Relaxed structures: PbTiO3

In PbTiO3, one Pb atom in 8 was replaced by P or Re. All runs used one cell of 40 atoms, in which the atoms and the lattice relaxed.

P substituting for Pb in PbTiO3 (P4mm), 1 in 8, spin-polarized, relaxed in r2SCAN:
40
Lattice="0 0.0268 8.5856 7.713 0.0134 4.2928 0 7.8055 4.3148" pbc="T T T"
P 0.003 0.374 0.717
O 0.003 1.925 1.36
O 1.905 1.925 3.687
Pb 0.003 3.825 4.309
Pb 0.003 0.041 4.363
O 3.895 1.746 5.948
O 2.107 3.839 5.935
O 3.859 6.002 5.923
O 1.366 7.802 5.897
O 0.003 2.062 5.982
O 5.718 3.934 5.961
O 0.003 5.497 5.963
Ti 5.701 2.068 6.217
Ti 1.896 5.754 6.197
Ti 1.916 1.936 6.402
O 5.814 1.938 7.98
O 1.919 5.86 7.989
O 2.048 2.022 8.143
O 5.73 5.812 8.156
Pb 0.003 4.119 8.518
Pb 3.839 4.002 8.563
Pb 3.724 7.804 8.566
O 3.824 1.76 10.24
O 5.612 3.852 10.228
O 0.003 5.808 10.233
O 3.86 6.015 10.216
O 1.866 7.822 10.236
O 6.353 7.815 10.19
O 2.001 3.947 10.254
Ti 2.018 2.081 10.51
Ti 5.823 5.768 10.49
Ti 5.802 1.949 10.694
Ti 1.916 5.936 10.697
O 5.799 5.873 12.282
O 5.67 2.035 12.436
O 1.988 5.825 12.449
Pb 3.88 4.015 12.856
Pb 3.995 7.817 12.858
O 5.853 7.835 14.529
Ti 5.803 5.95 14.99

P substituting for Pb in PbTiO3 (P4mm), 1 in 8, spin-polarized, relaxed in PBEsol (doubtful):
40
Lattice="0 0.0254 8.3454 7.718 0.0127 4.1727 0 7.7984 4.1928" pbc="T T T"
P 0.003 0.376 0.673
O 0.003 1.928 1.338
O 1.905 1.92 3.641
Pb 0.003 3.832 4.134
Pb 0.003 0.037 4.195
O 1.369 7.789 5.746
O 1.869 0.017 5.769
O 3.896 1.743 5.798
O 0.003 2.073 5.827
O 2.113 3.847 5.788
O 5.711 3.926 5.813
O 0.003 5.495 5.815
O 3.847 6.008 5.784
Ti 5.701 2.066 6.031
Ti 1.906 5.751 6.006
Ti 1.914 1.926 6.181
O 5.818 1.933 7.814
O 1.925 5.855 7.819
O 2.044 2.002 7.937
O 5.741 5.806 7.954
Pb 0.003 4.098 8.224
Pb 3.839 3.997 8.266
Pb 3.742 7.798 8.271
O 5.855 0.03 9.942
O 6.355 7.802 9.919
O 3.828 1.756 9.97
O 2.013 3.938 9.986
O 5.611 3.859 9.961
O 0.003 5.797 9.96
O 3.877 6.02 9.957
Ti 2.022 2.078 10.204
Ti 5.818 5.764 10.179
Ti 5.81 1.939 10.354
Ti 1.912 5.929 10.36
O 5.799 5.868 11.992
O 5.68 2.015 12.11
O 1.983 5.819 12.126
Pb 3.884 4.01 12.438
Pb 3.981 7.81 12.444
Ti 5.811 5.942 14.532

Re substituting for Pb in PbTiO3 (P4mm), 1 in 8, spin-polarized, relaxed in r2SCAN:
{"group": "I4mm", "cell": {"a": 10.967, "c": 8.815}, "sites": [["O", "8c", 0.1279, 0.1279, 0.6935], ["O", "8c", 0.1281, 0.1281, 0.1745], ["O", "8d", 0, 0.249, 0.4246], ["O", "8d", 0, 0.2595, 0.939], ["O", "16e", 0.1229, 0.374, 0.6853], ["Pb", "2a", 0, 0, 0.5047], ["Pb", "4b", 0, 0.5, 0.0042], ["Pb", "8c", 0.2474, 0.2474, 0.5034], ["Re", "2a", 0, 0, 0.1591], ["Ti", "8d", 0, 0.2458, 0.7435], ["Ti", "8d", 0, 0.2604, 0.2268]]}

Re substituting for Pb in PbTiO3 (P4mm), 1 in 8, spin-polarized, relaxed in PBEsol:
{"group": "I4mm", "cell": {"a": 10.958, "c": 8.597}, "sites": [["O", "8c", 0.1272, 0.1272, 0.8288], ["O", "8c", 0.1281, 0.1281, 0.303], ["O", "8d", 0, 0.2468, 0.5726], ["O", "8d", 0, 0.2608, 0.0553], ["O", "16e", 0.1229, 0.3736, 0.313], ["Pb", "2a", 0, 0, 0.4956], ["Pb", "4b", 0, 0.5, 0.0007], ["Pb", "8c", 0.2447, 0.2447, 0.5021], ["Re", "2a", 0, 0, 0.8398], ["Ti", "8d", 0, 0.2461, 0.2566], ["Ti", "8d", 0, 0.2598, 0.7776]]}
